Au6MgAl (Fm-3m)

Au6MgAl was derived from Pt3Al (I4/mcm) by replacing 50% of the Al by Mg in an ordered pattern, then replacing Pt by Au.

Method
r2SCAN: meta-GGA DFT (our DFT code), gave the structure
HSE06: hybrid DFT (our DFT code), relaxed for itself
PBEsol: plane-wave DFT (our DFT code), relaxed for itself
PET-OMat-S: machine-learned potential, relaxed for itself

Computing times, on virtual CPUs of a shared AMD EPYC server
Method | k-points | One run
r2SCAN (our DFT code) | 9×9×9 | 41 s on 1 CPU
r2SCAN (VASP) | 9×9×9 | not given
PBEsol (our DFT code) | 9×9×9 | 27 s on 1 CPU
r2SCAN+D3(BJ)-ATM+SOC (our DFT code) | 9×9×9 | 63 s on 1 CPU
mBEEF (VASP) | 9×9×9 | not given
HSE06 (our DFT code) | 7×7×7 | 29 s on 8 CPUs
HISS+SOC (our DFT code) | 7×7×7 | 95 s on 16 CPUs
PET-OMat-S | n/a | under 1 s on 1 CPU
One run is the wall time to compute the 8-atom cell from scratch, at fixed geometry with those k-points, plus any analysis of its bands, orbitals and charges, which differs between methods.

A machine-learned potential finds that this structure, once disturbed, distorts and gains at least 9 meV per atom. HSE06 tends to make a metal's bands too wide and its moments too large, so a GGA is often nearer to measurement. The density of states is a broadened average over interpolated bands, and can be 20% or more from the value at the Fermi level itself.

Structure
The crystal is cubic (Fm-3m). Its primitive cell in fractional coordinates:
a, b, c = 5.774, 5.774, 5.774 Å; α, β, γ = 120°, 120°, 90°
Mg 0.75 0.25 0.5
Al 0.25 0.75 0.5
Au 0.25 0.25 0
Au 0.75 0.75 0
Au 0.75 0.25 0
Au 0.25 0.75 0
Au 0.25 0.25 0.5
Au 0.75 0.75 0.5

Properties
Property | Method and value
Formation energy (eV/atom) | r2SCAN gives −0.281, HSE06 gives −0.291, PBEsol gives −0.314, PET-OMat-S gives −0.314
Volume per atom (Å³) | r2SCAN gives 17.01, HSE06 gives 17.11, PBEsol gives 16.67, PET-OMat-S gives 17.51
Bulk modulus (GPa) | HSE06 gives 132, PBEsol gives 149, PET-OMat-S gives 122
Density of states at E_F (states/eV per atom) | r2SCAN gives 0.29, HSE06 gives 0.26, PBEsol gives 0.30
Highest phonon at Γ (cm⁻¹) | r2SCAN gives 216, HSE06 gives 217, PBEsol gives 230, PET-OMat-S gives 209

It has no band gap in r2SCAN. It has none in HSE06 or HISS+SOC either. The force field EAM disagrees on the highest TO phonon at Γ, giving 323 cm⁻¹.

Stability
At 0 K, r2SCAN finds it unstable, with imaginary vibration at the zone centre (down to 28i cm⁻¹).